Relaxed structures: Mg2La3Ga9

One point defect at a time was put into Mg2La3Ga9: La-on-Ga antisite (12-fold site); La vacancy (next to 14 Ga and 2 Mg); Mg interstitial. The perfect cell has 28 atoms. Its lattice was held, and the atoms relaxed.

A neutral La-on-Ga antisite (12-fold site) in Mg2La3Ga9 (C2/m), 28-atom cell, relaxed in r2SCAN:
{"group": "C2/m", "cell": {"a": 10.935, "b": 13.492, "c": 8.698, "beta": 113.43}, "sites": [["Ga", "2d", 0, 0.5, 0.5], ["Ga", "8j", 0.1272, 0.1653, 0.5636], ["Ga", "8j", 0.1281, 0.1668, 0.0638], ["Ga", "8j", 0.2337, 0.3519, 0.1168], ["Ga", "8j", 0.2351, 0.3501, 0.618], ["La", "2b", 0, 0.5, 0], ["La", "4i", 0.0057, 0, 0.7528], ["La", "8j", 0.0025, 0.3089, 0.7414], ["Mg", "4i", 0.2223, 0.5, 0.3807], ["Mg", "4i", 0.2241, 0.5, 0.8428]]}

A neutral La-on-Ga antisite (12-fold site) in Mg2La3Ga9 (C2/m), 28-atom cell, relaxed in PBEsol:
{"group": "C2/m", "cell": {"a": 10.838, "b": 13.319, "c": 8.649, "beta": 113.52}, "sites": [["Ga", "2d", 0, 0.5, 0.5], ["Ga", "8j", 0.1271, 0.1652, 0.5634], ["Ga", "8j", 0.128, 0.1668, 0.0639], ["Ga", "8j", 0.2331, 0.3501, 0.617], ["Ga", "8j", 0.2333, 0.3521, 0.1165], ["La", "2b", 0, 0.5, 0], ["La", "4i", 0.0048, 0, 0.752], ["La", "8j", 0.0021, 0.3085, 0.7424], ["Mg", "4i", 0.2206, 0.5, 0.3777], ["Mg", "4i", 0.2223, 0.5, 0.8442]]}

A neutral La vacancy (next to 14 Ga and 2 Mg) in Mg2La3Ga9 (C2/m), 28-atom cell, relaxed in r2SCAN:
27
Lattice="2.1744 5.0164 6.7458 -2.1744 -5.0164 6.7458 8.6976 0 0" pbc="T T T"
La 0 0 0.014
La 4.349 0 0.025
Ga 2.214 -1.345 2.254
Ga 6.475 -1.257 2.271
Ga 2.223 1.257 2.271
Ga 6.484 1.345 2.254
La 0 0 4.218
Ga 6.529 -2.32 4.662
Ga 2.169 2.32 4.662
Ga 2.211 -2.246 4.766
Ga 6.487 2.246 4.766
Mg 4.521 -1.819 6.58
Mg 4.176 1.819 6.58
Mg -0.143 -2.112 6.764
Ga 2.12 -0.287 6.778
Ga 6.578 0.287 6.778
Mg 8.841 2.112 6.764
Ga 2.167 -2.298 8.733
Ga 6.531 2.298 8.733
Ga 6.524 -2.321 8.753
Ga 2.174 2.321 8.753
La 0 0 9.32
La 4.349 0 9.334
Ga 2.172 -1.303 11.299
Ga 6.501 -1.283 11.291
Ga 2.197 1.283 11.291
Ga 6.526 1.303 11.299

A neutral La vacancy (next to 14 Ga and 2 Mg) in Mg2La3Ga9 (C2/m), 28-atom cell, relaxed in PBEsol:
27
Lattice="2.1622 4.9688 6.6597 -2.1623 -4.9688 6.6597 8.649 0 0" pbc="T T T"
La 0 0 0.017
La 4.325 0 0.005
Ga 2.197 -1.326 2.194
Ga 6.452 1.326 2.194
Ga 6.421 -1.255 2.258
Ga 2.228 1.255 2.258
La 0 0 4.128
Ga 2.186 -2.214 4.686
Ga 6.476 -2.242 4.673
Ga 2.173 2.242 4.673
Ga 6.463 2.214 4.686
Mg 4.369 -1.839 6.532
Mg 4.28 1.839 6.532
Mg -0.035 -2.091 6.681
Ga 2.099 -0.074 6.678
Ga 6.55 0.074 6.678
Mg 8.684 2.091 6.68
Ga 6.496 -2.27 8.599
Ga 2.166 -2.238 8.61
Ga 6.483 2.238 8.61
Ga 2.153 2.27 8.599
La 0 0 9.23
La 4.325 0 9.233
Ga 6.479 -1.289 11.136
Ga 2.17 1.289 11.136
Ga 2.161 -1.283 11.16
Ga 6.488 1.283 11.16

A neutral Mg interstitial in Mg2La3Ga9 (C2/m), 28-atom cell, relaxed in r2SCAN:
29
Lattice="2.1744 5.0164 6.7458 -2.1744 -5.0164 6.7458 8.6976 0 0" pbc="T T T"
Ga 6.564 -1.016 2.228
Ga 2.116 -1.004 2.262
Ga 2.179 1.462 2.41
Ga 6.503 1.463 2.382
Ga 6.467 -2.389 4.448
La 4.389 0.191 4.418
La 8.641 0.179 4.405
Ga 2.198 -2.269 4.551
Ga 6.504 2.581 4.773
Ga 2.178 2.48 4.861
Ga 6.542 -1.166 6.639
Mg 0.395 -2.119 6.74
La 2.161 -4.921 6.804
La 6.526 -4.768 6.799
Mg 3.964 -2.105 6.755
Ga 2.17 0.305 6.797
Mg 8.894 2.43 6.84
Mg 4.141 2.453 6.844
Ga 6.504 1.204 6.877
Ga 2.16 -2.255 8.847
Ga 6.524 -2.32 8.858
Ga 2.177 2.52 8.882
Mg 6.501 2.597 9.072
La 4.37 0.035 9.177
La 8.66 0.05 9.17
Ga 6.546 -1.206 11.222
Ga 2.141 -1.144 11.236
Ga 2.181 1.357 11.27
Ga 6.477 1.258 11.411

A neutral Mg interstitial in Mg2La3Ga9 (C2/m), 28-atom cell, relaxed in PBEsol:
29
Lattice="2.1622 4.9688 6.6597 -2.1623 -4.9688 6.6597 8.649 0 0" pbc="T T T"
Ga 2.095 -0.99 2.232
Ga 6.531 -0.994 2.187
Ga 6.458 1.458 2.341
Ga 2.179 1.451 2.37
La 8.587 0.18 4.341
Ga 6.436 -2.369 4.375
La 4.372 0.189 4.358
Ga 2.185 -2.215 4.515
Ga 6.466 2.566 4.699
Ga 2.17 2.438 4.793
Ga 6.502 -1.161 6.549
La 2.147 -4.867 6.712
La 6.49 -4.731 6.71
Mg 0.363 -2.1 6.659
Mg 3.968 -2.083 6.673
Ga 2.158 0.243 6.709
Ga 6.468 1.193 6.787
Mg 4.114 2.414 6.759
Mg 8.849 2.389 6.752
Ga 2.147 -2.197 8.732
Ga 6.488 -2.3 8.76
Ga 2.163 2.478 8.768
Mg 6.465 2.582 8.959
La 4.351 0.038 9.072
La 8.605 0.053 9.061
Ga 6.517 -1.194 11.091
Ga 2.122 -1.127 11.107
Ga 2.178 1.347 11.129
Ga 6.437 1.247 11.27
